Relaxed structures: Mg7ZnO8

The amount of Li in Mg7ZnO8 was varied, by putting it in place of one Mg atom (site 3 of 5) in cells of 32 and 16 atoms. In each cell the atoms and the lattice relaxed.

Mg7ZnO8 (P2/m), relaxed in PBEsol (VASP):
{"group": "P2/m", "cell": {"a": 5.165, "b": 2.984, "c": 9.889, "beta": 100.02}, "sites": [["Mg", "1e", 0.5, 0.5, 0], ["Mg", "1f", 0, 0.5, 0.5], ["Mg", "1g", 0.5, 0, 0.5], ["Mg", "2m", 0.2491, 0, 0.7483], ["Mg", "2n", 0.2495, 0.5, 0.2494], ["O", "2m", 0.1252, 0, 0.375], ["O", "2m", 0.3795, 0, 0.1265], ["O", "2n", 0.1276, 0.5, 0.8718], ["O", "2n", 0.3749, 0.5, 0.6244], ["Zn", "1a", 0, 0, 0]]}

Mg7ZnO8 (P2/m), relaxed in SCAN (VASP):
{"group": "P2/m", "cell": {"a": 5.137, "b": 2.968, "c": 9.839, "beta": 100.04}, "sites": [["Mg", "1e", 0.5, 0.5, 0], ["Mg", "1f", 0, 0.5, 0.5], ["Mg", "1g", 0.5, 0, 0.5], ["Mg", "2m", 0.2492, 0, 0.7482], ["Mg", "2n", 0.2497, 0.5, 0.2497], ["O", "2m", 0.1253, 0, 0.3751], ["O", "2m", 0.3796, 0, 0.1266], ["O", "2n", 0.1278, 0.5, 0.8714], ["O", "2n", 0.375, 0.5, 0.6243], ["Zn", "1a", 0, 0, 0]]}

Mg7ZnO8 (P2/m), relaxed in optB88-vdW (SIESTA):
{"group": "P2/m", "cell": {"a": 5.224, "b": 3.019, "c": 10.0, "beta": 100.02}, "sites": [["Mg", "1e", 0.5, 0.5, 0], ["Mg", "1f", 0, 0.5, 0.5], ["Mg", "1g", 0.5, 0, 0.5], ["Mg", "2m", 0.2489, 0, 0.7484], ["Mg", "2n", 0.2492, 0.5, 0.2491], ["O", "2m", 0.1252, 0, 0.3749], ["O", "2m", 0.3794, 0, 0.1263], ["O", "2n", 0.1276, 0.5, 0.8719], ["O", "2n", 0.3749, 0.5, 0.6245], ["Zn", "1a", 0, 0, 0]]}

Li substituting for Mg (site 3 of 5) in Mg7ZnO8 (P2/m), 7.14% Li, spin-polarized, relaxed in PBEsol (VASP):
{"group": "C2/m", "cell": {"a": 10.289, "b": 5.968, "c": 10.276, "beta": 109.13}, "sites": [["Li", "2b", 0, 0.5, 0], ["Mg", "2a", 0, 0, 0], ["Mg", "2c", 0, 0, 0.5], ["Mg", "2d", 0, 0.5, 0.5], ["Mg", "4f", 0.25, 0.25, 0.5], ["Mg", "4i", 0.2486, 0.5, 0.7491], ["Mg", "4i", 0.2492, 0.5, 0.2467], ["Mg", "8j", 0.0019, 0.2518, 0.2496], ["O", "4i", 0.12, 0, 0.8715], ["O", "4i", 0.125, 0.5, 0.8727], ["O", "4i", 0.1252, 0.5, 0.3739], ["O", "4i", 0.1258, 0, 0.3756], ["O", "8j", 0.124, 0.2498, 0.6245], ["O", "8j", 0.129, 0.2453, 0.1269], ["Zn", "4e", 0.25, 0.25, 0]]}

Li substituting for Mg (site 3 of 5) in Mg7ZnO8 (P2/m), 7.14% Li, spin-polarized, relaxed in optB88-vdW (SIESTA):
{"group": "C2/m", "cell": {"a": 10.409, "b": 6.029, "c": 10.417, "beta": 109.15}, "sites": [["Li", "2b", 0, 0.5, 0], ["Mg", "2a", 0, 0, 0], ["Mg", "2c", 0, 0, 0.5], ["Mg", "2d", 0, 0.5, 0.5], ["Mg", "4f", 0.25, 0.25, 0.5], ["Mg", "4i", 0.2478, 0.5, 0.2463], ["Mg", "4i", 0.2487, 0.5, 0.7495], ["Mg", "8j", 0.0012, 0.2511, 0.2498], ["O", "4i", 0.1209, 0, 0.8717], ["O", "4i", 0.1245, 0.5, 0.8718], ["O", "4i", 0.1251, 0.5, 0.3743], ["O", "4i", 0.1255, 0, 0.3757], ["O", "8j", 0.1243, 0.2497, 0.6245], ["O", "8j", 0.1282, 0.2446, 0.1274], ["Zn", "4e", 0.25, 0.25, 0]]}

Li substituting for Mg (site 3 of 5) in Mg7ZnO8 (P2/m), 14.3% Li, spin-polarized, relaxed in PBEsol (VASP):
16
Lattice="0 -2.9868 0 -5.1315 0 0.0487 1.8021 0 -9.6827" pbc="T T T"
O 0.91 -1.493 -8.447
O -1.732 0 -8.413
Mg 0.023 0 -7.291
Mg -2.526 -1.493 -7.237
O -0.816 -1.493 -6.048
O -3.387 0 -5.999
Mg 0.901 -1.493 -4.841
Mg -1.665 0 -4.817
O -2.514 -1.493 -3.586
O 0.058 0 -3.635
Mg -0.803 -1.493 -2.397
Mg -3.352 0 -2.343
O -4.239 -1.493 -1.187
O -1.598 0 -1.221
Li -2.566 -1.493 0.024
Zn 0 0 0

Li substituting for Mg (site 3 of 5) in Mg7ZnO8 (P2/m), 14.3% Li, spin-polarized, relaxed in SCAN (VASP):
16
Lattice="0 -2.9722 0 -5.1048 0 0.0516 1.7987 0 -9.6308" pbc="T T T"
O 0.911 -1.486 -8.403
O -1.728 0 -8.364
Mg -2.512 -1.486 -7.191
Mg 0.027 0 -7.25
O -0.809 -1.486 -6.017
O -3.367 0 -5.964
Mg 0.899 -1.486 -4.815
Mg -1.653 0 -4.79
O -2.497 -1.486 -3.562
O 0.061 0 -3.616
Mg -0.794 -1.486 -2.389
Mg -3.333 0 -2.33
O -4.217 -1.486 -1.176
O -1.578 0 -1.215
Li -2.552 -1.486 0.026
Zn 0 0 0

Li substituting for Mg (site 3 of 5) in Mg7ZnO8 (P2/m), 14.3% Li, spin-polarized, relaxed in optB88-vdW (SIESTA):
16
Lattice="0 -3.0197 0 -5.2003 0 0.0399 1.8084 0 -9.8123" pbc="T T T"
O 0.916 -1.51 -8.552
O -1.75 0 -8.522
Mg 0.022 0 -7.383
Mg -2.567 -1.51 -7.344
O -0.833 -1.51 -6.128
O -3.439 0 -6.086
Mg 0.904 -1.51 -4.906
Mg -1.696 0 -4.886
O 0.047 0 -3.686
O -2.559 -1.51 -3.644
Mg -0.825 -1.51 -2.429
Mg -3.414 0 -2.389
O -4.308 -1.51 -1.22
O -1.642 0 -1.25
Li -2.6 -1.51 0.02
Zn 0 0 0
